Relaxed structures: Ge3Si2C

Films of Ge3Si2C with (100) faces were cut to different thicknesses. Each has the bulk's composition, and bare surfaces. Indices refer to the conventional cell of the ordered crystal (Imm2). On the tetragonal axes of the simpler crystal in which Si and Ge aren't told apart, (100) is of the type {100}. The in-plane lattice was held at the bulk's, and all atoms relaxed.

Ge3Si2C (Imm2), relaxed in PBEsol (GPAW):
{"group": "Imm2", "cell": {"a": 3.619, "b": 3.721, "c": 15.818}, "sites": [["C", "2b", 0, 0.5, 0.328], ["Ge", "2a", 0, 0, 0.3959], ["Ge", "2b", 0, 0.5, 0.6781], ["Ge", "2b", 0, 0.5, 0.9947], ["Si", "2a", 0, 0, 0.0845], ["Si", "2a", 0, 0, 0.7688]]}

The (100) surface of Ge3Si2C (Imm2), 3.6 Å film, relaxed in PBEsol (GPAW):
12
Lattice="15.8181 0 0 0 3.7211 0 0 0 14.8092" pbc="T T F"
Ge 2.679 1.861 4.673
Si 3.729 0 5.684
C 5.377 0 6.387
Si 1.171 1.861 6.499
Ge 6.178 1.861 6.701
Ge 8.549 1.861 7.022
Ge 0.64 0 7.787
Ge 14.087 0 8.108
Si 9.08 0 8.31
C 13.286 1.861 8.423
Si 11.638 1.861 9.125
Ge 10.588 0 10.137

The (100) surface of Ge3Si2C (Imm2), 5.4 Å film, relaxed in PBEsol (GPAW):
18
Lattice="15.8181 0 0 0 3.7211 0 0 0 16.6185" pbc="T T F"
Ge 2.824 1.861 5.924
Ge 7.371 1.861 5.973
Ge 14.45 0 6.762
Si 4.072 0 6.86
Si 8.48 0 7.049
C 13.656 1.861 7.58
Ge 0.596 0 8.309
C 5.195 0 8.309
Ge 10.552 0 8.309
Si 2.109 1.861 8.309
Ge 6.353 1.861 8.309
Si 11.898 1.861 8.309
C 13.656 1.861 9.039
Si 8.48 0 9.569
Si 4.072 0 9.758
Ge 14.45 0 9.856
Ge 7.371 1.861 10.645
Ge 2.824 1.861 10.695

The (100) surface of Ge3Si2C (Imm2), 7.2 Å film, relaxed in PBEsol (GPAW):
24
Lattice="15.8181 0 0 0 3.7211 0 0 0 18.4277" pbc="T T F"
Ge 2.989 1.861 6.177
Ge 14.366 0 6.52
Ge 7.244 1.861 6.451
C 13.532 1.861 6.523
Si 8.542 0 7.085
Si 3.905 0 7.446
Ge 10.777 0 7.81
Si 12.236 1.861 7.812
Ge 0.311 0 8.196
Si 1.841 1.861 8.401
Ge 6.166 1.861 8.709
C 5.09 0 8.875
C 12.999 1.861 9.553
Ge 14.075 0 9.718
Si 9.75 0 10.027
Ge 8.22 1.861 10.232
Si 4.327 0 10.616
Ge 2.868 1.861 10.618
Si 11.814 1.861 10.982
Si 0.633 1.861 11.343
C 5.623 0 11.905
Ge 6.457 1.861 11.908
Ge 15.153 0 11.976
Ge 10.898 0 12.25
